Relaxed structures: Be

Shear strain was applied to pure Be between [0001] and [11-20]. The strain is the decrease of the right angle between them, in hundredths of a radian. Only the atoms relaxed in the strained cells.

Be (P63/mmc), relaxed in PBEsol+D3(BJ) (VASP):
{"group": "P6_3/mmc", "cell": {"a": 2.226, "c": 3.501}, "sites": [["Be", "2c", "1/3", "2/3", 0.25]]}

Be (P63/mmc), relaxed in revTPSS (VASP):
{"group": "P6_3/mmc", "cell": {"a": 2.263, "c": 3.553}, "sites": [["Be", "2c", "1/3", "2/3", 0.25]]}

Be (P63/mmc), relaxed in SCAN+rVV10 (VASP):
{"group": "P6_3/mmc", "cell": {"a": 2.271, "c": 3.549}, "sites": [["Be", "2c", "1/3", "2/3", 0.25]]}

Be (P63/mmc), +1.8% shear strain between [0001] and [11-20], relaxed in r2SCAN (our DFT code):
{"group": "C2/c", "cell": {"a": 2.266, "b": 3.925, "c": 3.558, "beta": 91.03}, "sites": [["Be", "4e", 0, 0.3335, 0.75]]}

Be (P63/mmc), +1.8% shear strain between [0001] and [11-20], relaxed in PBEsol (our DFT code):
{"group": "C2/c", "cell": {"a": 2.259, "b": 3.913, "c": 3.548, "beta": 91.03}, "sites": [["Be", "4e", 0, 0.3335, 0.75]]}

Be (P63/mmc), +1.8% shear strain between [0001] and [11-20], relaxed in PBEsol+D3(BJ) (VASP):
{"group": "C2/c", "cell": {"a": 2.226, "b": 3.855, "c": 3.501, "beta": 91.03}, "sites": [["Be", "4e", 0, 0.3335, 0.75]]}

Be (P63/mmc), +1.8% shear strain between [0001] and [11-20], relaxed in revTPSS (VASP):
{"group": "C2/c", "cell": {"a": 2.264, "b": 3.92, "c": 3.553, "beta": 91.03}, "sites": [["Be", "4e", 0, 0.3335, 0.75]]}

Be (P63/mmc), +1.8% shear strain between [0001] and [11-20], relaxed in SCAN+rVV10 (VASP):
{"group": "C2/c", "cell": {"a": 2.271, "b": 3.933, "c": 3.549, "beta": 91.03}, "sites": [["Be", "4e", 0, 0.3334, 0.75]]}

Be (P63/mmc), +3.6% shear strain between [0001] and [11-20], relaxed in r2SCAN (our DFT code):
{"group": "C2/c", "cell": {"a": 2.266, "b": 3.925, "c": 3.559, "beta": 92.06}, "sites": [["Be", "4e", 0, 0.3338, 0.75]]}

Be (P63/mmc), +3.6% shear strain between [0001] and [11-20], relaxed in PBEsol (our DFT code):
{"group": "C2/c", "cell": {"a": 2.26, "b": 3.913, "c": 3.548, "beta": 92.06}, "sites": [["Be", "4e", 0, 0.3339, 0.75]]}

Be (P63/mmc), +3.6% shear strain between [0001] and [11-20], relaxed in PBEsol+D3(BJ) (VASP):
{"group": "C2/c", "cell": {"a": 2.226, "b": 3.855, "c": 3.501, "beta": 92.06}, "sites": [["Be", "4e", 0, 0.3338, 0.75]]}

Be (P63/mmc), +3.6% shear strain between [0001] and [11-20], relaxed in revTPSS (VASP):
{"group": "C2/c", "cell": {"a": 2.264, "b": 3.92, "c": 3.553, "beta": 92.06}, "sites": [["Be", "4e", 0, 0.3338, 0.75]]}

Be (P63/mmc), +3.6% shear strain between [0001] and [11-20], relaxed in SCAN+rVV10 (VASP):
{"group": "C2/c", "cell": {"a": 2.271, "b": 3.933, "c": 3.55, "beta": 92.06}, "sites": [["Be", "4e", 0, 0.3337, 0.75]]}

Be (P63/mmc), +5.4% shear strain between [0001] and [11-20], relaxed in r2SCAN (our DFT code):
{"group": "C2/c", "cell": {"a": 2.267, "b": 3.925, "c": 3.56, "beta": 93.09}, "sites": [["Be", "4e", 0, 0.3344, 0.75]]}

Be (P63/mmc), +5.4% shear strain between [0001] and [11-20], relaxed in PBEsol (our DFT code):
{"group": "C2/c", "cell": {"a": 2.26, "b": 3.913, "c": 3.549, "beta": 93.09}, "sites": [["Be", "4e", 0, 0.3343, 0.75]]}

Be (P63/mmc), +5.4% shear strain between [0001] and [11-20], relaxed in PBEsol+D3(BJ) (VASP):
{"group": "C2/c", "cell": {"a": 2.226, "b": 3.855, "c": 3.502, "beta": 93.09}, "sites": [["Be", "4e", 0, 0.3343, 0.75]]}

Be (P63/mmc), +5.4% shear strain between [0001] and [11-20], relaxed in revTPSS (VASP):
{"group": "C2/c", "cell": {"a": 2.264, "b": 3.92, "c": 3.554, "beta": 93.09}, "sites": [["Be", "4e", 0, 0.3343, 0.75]]}

Be (P63/mmc), +5.4% shear strain between [0001] and [11-20], relaxed in SCAN+rVV10 (VASP):
{"group": "C2/c", "cell": {"a": 2.271, "b": 3.933, "c": 3.551, "beta": 93.09}, "sites": [["Be", "4e", 0, 0.3342, 0.75]]}
